Relaxed structures: RbP2H3O6

In RbP2H3O6, one P atom in 4 (site 2 of 2) was replaced by Si, S or Se. All runs used one cell of 24 atoms, in which the atoms and the lattice relaxed.

RbP2H3O6 (P-1), relaxed in r2SCAN (VASP):
{"group": "P-1", "cell": {"a": 7.27, "b": 7.348, "c": 7.617, "alpha": 90.01, "beta": 116.07, "gamma": 116.95}, "sites": [["H", "2i", 0.0962, 0.1927, 0.7181], ["H", "2i", 0.3396, 0.766, 0.159], ["H", "2i", 0.454, 0.2959, 0.3335], ["O", "2i", 0.1324, 0.7977, 0.3884], ["O", "2i", 0.2554, 0.1984, 0.7876], ["O", "2i", 0.3158, 0.5698, 0.1149], ["O", "2i", 0.3285, 0.1755, 0.3681], ["O", "2i", 0.3467, 0.9121, 0.1809], ["O", "2i", 0.3833, 0.553, 0.706], ["P", "2i", 0.3336, 0.9677, 0.3701], ["P", "2i", 0.4648, 0.4321, 0.8538], ["Rb", "2i", 0.0376, 0.6868, 0.7258]]}

RbP2H3O6 (P-1), relaxed in PBEsol (VASP):
{"group": "P-1", "cell": {"a": 7.264, "b": 7.408, "c": 7.631, "alpha": 89.65, "beta": 63.92, "gamma": 63.2}, "sites": [["H", "2i", 0.0815, 0.8035, 0.2857], ["H", "2i", 0.3422, 0.2396, 0.8389], ["H", "2i", 0.4669, 0.6942, 0.6716], ["O", "2i", 0.1319, 0.1974, 0.6105], ["O", "2i", 0.2486, 0.7987, 0.2104], ["O", "2i", 0.3196, 0.4255, 0.8829], ["O", "2i", 0.3308, 0.8223, 0.6365], ["O", "2i", 0.3475, 0.0902, 0.8195], ["O", "2i", 0.3804, 0.4478, 0.2963], ["P", "2i", 0.3354, 0.0289, 0.6314], ["P", "2i", 0.4601, 0.5714, 0.1465], ["Rb", "2i", 0.0381, 0.302, 0.2722]]}

Si substituting for P (site 2 of 2) in RbP2H3O6 (P-1), 1 in 4, spin-polarized, relaxed in r2SCAN (VASP):
24
Lattice="7.2882 -0.0797 -0.1826 3.3562 6.5809 -0.3014 3.3151 -1.7384 6.5739" pbc="T T T"
O 7.39 3.499 0.5
H 7.92 4.457 0.613
O 8.515 5.63 0.736
Si 5.854 3.543 0.913
O 5.203 4.98 1.192
Rb 2.182 1.513 1.682
H 4.303 4.888 1.674
O 5.253 2.371 1.817
H 5.879 1.555 2.038
P 9.384 5.723 1.987
O 10.282 4.525 2.211
O 6.735 0.48 2.407
O 7.238 4.269 3.69
O 3.613 0.183 3.906
P 4.623 -0.931 3.966
H 7.834 3.483 3.975
O 8.726 2.35 4.367
Rb 11.684 3.29 4.445
H 9.713 -0.051 4.451
O 8.783 -0.12 4.967
O 5.477 -0.928 5.284
P 8.183 1.278 5.268
H 6.017 -0.067 5.39
O 6.723 1.237 5.601

Si substituting for P (site 2 of 2) in RbP2H3O6 (P-1), 1 in 4, spin-polarized, relaxed in PBEsol (VASP):
24
Lattice="7.2841 -0.0893 -0.1694 3.3462 6.6484 -0.287 3.328 -1.7521 6.6021" pbc="T T T"
O 7.372 3.492 0.526
H 7.904 4.469 0.658
O 8.491 5.631 0.773
Si 5.815 3.546 0.91
O 5.172 4.999 1.187
Rb 2.12 1.484 1.676
H 4.259 4.91 1.706
O 5.197 2.381 1.833
P 9.363 5.779 2.028
H 5.842 1.545 2.052
O 10.309 4.609 2.283
O 6.685 0.503 2.4
O 7.279 4.277 3.813
O 3.564 0.115 3.88
P 4.636 -0.978 4.023
H 7.919 3.449 4.095
H 9.872 -0.049 4.37
O 8.74 2.387 4.402
Rb 11.722 3.447 4.506
O 8.812 -0.104 4.995
O 5.475 -0.835 5.337
P 8.204 1.276 5.302
H 6.038 0.08 5.405
O 6.709 1.273 5.587

Se substituting for P (site 2 of 2) in RbP2H3O6 (P-1), 1 in 4, spin-polarized, relaxed in r2SCAN (VASP):
24
Lattice="7.2265 -0.0261 -0.009 3.3619 6.4846 0.7354 3.4449 -0.6738 6.9808" pbc="T T T"
O 7.248 4.251 1.244
O 4.934 -0.051 1.437
Se 5.596 4.254 1.398
H 7.88 5.581 1.829
Rb 2.279 2.104 2.288
O 5.375 5.64 2.48
P 5.991 -0.227 2.584
H 5.933 2.247 2.614
O 5.255 3.047 2.624
O 6.755 1.065 2.716
H 4.42 5.514 2.801
O 10.184 5.011 3.161
O 3.855 0.705 4.532
H 9.722 0.308 5.047
O 7.33 4.69 4.992
O 8.738 2.678 5.137
H 7.918 3.814 5.05
P 8.132 6.013 5.11
O 8.777 0.166 5.423
Rb 11.697 3.646 5.399
H 6.193 0.179 5.928
P 8.276 1.535 6.031
O 9.112 5.796 6.31
O 6.799 1.453 6.354

Se substituting for P (site 2 of 2) in RbP2H3O6 (P-1), 1 in 4, spin-polarized, relaxed in PBEsol (VASP):
24
Lattice="7.2833 -0.0936 0.0534 3.3339 6.4325 0.705 3.5383 -0.7741 7.0672" pbc="T T T"
O 7.271 4.184 1.221
Se 5.599 4.151 1.377
O 4.967 -0.178 1.503
H 7.864 5.371 1.841
Rb 2.328 1.974 2.311
O 5.339 5.548 2.458
P 6.028 -0.307 2.648
H 5.99 2.097 2.619
O 5.267 2.938 2.596
O 6.774 1.02 2.755
H 4.352 5.397 2.771
O 10.254 4.9 3.228
O 3.918 0.628 4.626
H 8.017 3.625 5.138
O 7.383 4.536 5.075
H 9.955 0.235 5.219
O 8.803 2.566 5.198
P 8.18 5.866 5.18
Rb 11.797 3.595 5.454
O 8.967 0.07 5.619
H 6.315 0.136 6.034
P 8.4 1.435 6.169
O 9.184 5.676 6.369
O 6.912 1.315 6.499
